Crystal record: Y3ScRh4Te4 (P-43m)

This crystal was derived from ScRhTe (F-43m) by replacing 75% of the Sc by Y in an ordered pattern.

We optimised the atoms and lattice with plane-wave HSE06 in VASP, keeping the symmetry. We then ran G0W0@HSE06 (VASP) on the result. For comparison we relaxed it with r2SCAN (VASP).

Computing times, on virtual CPUs of a shared Intel Xeon server
Method | k-points | One run
HSE06 (VASP) | 3×3×3 | 7.3 min on 16 CPUs
r2SCAN (VASP) | 4×4×4 | 4.7 min on 1 CPU
SCAN (VASP) | 4×4×4 | 9.2 min on 1 CPU
mBEEF (VASP) | 4×4×4 | 2.9 min on 2 CPUs
HSEsol (VASP) | 2×2×2 | 7.3 min on 4 CPUs
G0W0@HSE06 (VASP) | 2×2×2 | 27 min on 16 CPUs
evGW0@r2SCAN (VASP) | 2×2×2 | 14 min on 16 CPUs
One run is the wall time to compute the 12-atom cell from scratch, at fixed geometry with those k-points, plus any analysis of its bands, orbitals and charges, which differs between methods. Semilocal runs correct the energies, forces and stresses of HSE06 (VASP) for a coarse k-mesh, and a single run's time leaves them out.

The G0W0@HSE06 gap is rough, as its basis and k-mesh aren't fully converged. Spin-orbit coupling is left out of the properties listed below, though the crystal holds Te. The HSE06 k-mesh is coarse, which can put its gap about 0.05 eV off.

The crystal is cubic, P-43m (No. 215), with a = 6.421 Å. Its sites are Y 3d (0, 0, 1/2); Sc 1b (1/2, 1/2, 1/2); Rh 4e (0.257, 0.257, 0.257); Te 3c (0, 1/2, 1/2), 1a (0, 0, 0).

At 0 K, PBEsol in the program VASP finds no imaginary vibration at the zone centre. Its HSE06 energy of mixing from ScRhTe and YRhTe in the F-43m structure is +6 meV/atom.

Property | HSE06 | G0W0@HSE06 | r2SCAN
Band gap (eV) | 0.99 | 0.84 | 0.64
Formation energy (eV/atom) | −1.408 | n/a | −1.239
Volume per atom (Å³) | 22.06 | n/a | 22.38
Harmonic-mean electron mass (m_e) | n/a | n/a | 0.183
Harmonic-mean hole mass (m_e) | n/a | n/a | 0.17

In HSE06 the gap is direct in this ordered cell; the conduction edge is mainly Te s, Y s and Rh s. The self-consistent evGW0@r2SCAN in the program VASP gives a band gap of 0.74 eV. SCAN in the program VASP disagrees on the band gap, giving 0.33 eV. PBEsol in the program Quantum ESPRESSO disagrees on the band gap, giving 0.39 eV.